Relaxed structures: MnFe2PtNi2

In MnFe2PtNi2, every Ni atom was replaced by Co or Pd. Each began in the structure of MnFe2PtNi2, and the atoms and the lattice relaxed within its symmetry.

MnFe2PtNi2 (P4mm), spin-polarized, relaxed in r2SCAN (doubtful):
{"group": "P4mm", "cell": {"a": 2.687, "c": 20.857}, "sites": [["Fe", "1a", 0, 0, 0.0091], ["Fe", "1a", 0, 0, 0.1661], ["Fe", "1a", 0, 0, 0.5091], ["Fe", "1a", 0, 0, 0.6661], ["Mn", "1a", 0, 0, 0.3244], ["Mn", "1a", 0, 0, 0.8244], ["Ni", "1b", 0.5, 0.5, 0.0895], ["Ni", "1b", 0.5, 0.5, 0.2419], ["Ni", "1b", 0.5, 0.5, 0.5896], ["Ni", "1b", 0.5, 0.5, 0.742], ["Pt", "1b", 0.5, 0.5, 0.4189], ["Pt", "1b", 0.5, 0.5, 0.919]]}

MnFe2PtCo2 (P4mm), spin-polarized, relaxed in r2SCAN (doubtful):
{"group": "P4mm", "cell": {"a": 2.892, "c": 9.031}, "sites": [["Co", "1b", 0.5, 0.5, 0.1738], ["Co", "1b", 0.5, 0.5, 0.4814], ["Fe", "1a", 0, 0, 0.0236], ["Fe", "1a", 0, 0, 0.3337], ["Mn", "1a", 0, 0, 0.648], ["Pt", "1b", 0.5, 0.5, 0.8395]]}

MnFe2PtPd2 (P4mm), spin-polarized, relaxed in r2SCAN:
{"group": "P4mm", "cell": {"a": 2.779, "c": 11.002}, "sites": [["Fe", "1a", 0, 0, 0.0023], ["Fe", "1a", 0, 0, 0.3318], ["Mn", "1a", 0, 0, 0.6655], ["Pd", "1b", 0.5, 0.5, 0.1685], ["Pd", "1b", 0.5, 0.5, 0.494], ["Pt", "1b", 0.5, 0.5, 0.8378]]}

MnFe2PtPd2 (P4mm), held on the lattice of MnFe2PtNi2, spin-polarized, relaxed in PBEsol:
{"group": "P4mm", "cell": {"a": 2.617, "c": 10.461}, "sites": [["Fe", "1a", 0, 0, 0.0025], ["Fe", "1a", 0, 0, 0.3328], ["Mn", "1a", 0, 0, 0.6652], ["Pd", "1b", 0.5, 0.5, 0.1674], ["Pd", "1b", 0.5, 0.5, 0.4972], ["Pt", "1b", 0.5, 0.5, 0.835]]}

MnFe2PtPd2 (P4mm), held on the lattice of MnFe2PtNi2, spin-polarized, relaxed in r2SCAN:
{"group": "P4mm", "cell": {"a": 2.687, "c": 10.431}, "sites": [["Fe", "1a", 0, 0, 0.0035], ["Fe", "1a", 0, 0, 0.332], ["Mn", "1a", 0, 0, 0.6641], ["Pd", "1b", 0.5, 0.5, 0.1689], ["Pd", "1b", 0.5, 0.5, 0.4947], ["Pt", "1b", 0.5, 0.5, 0.8367]]}
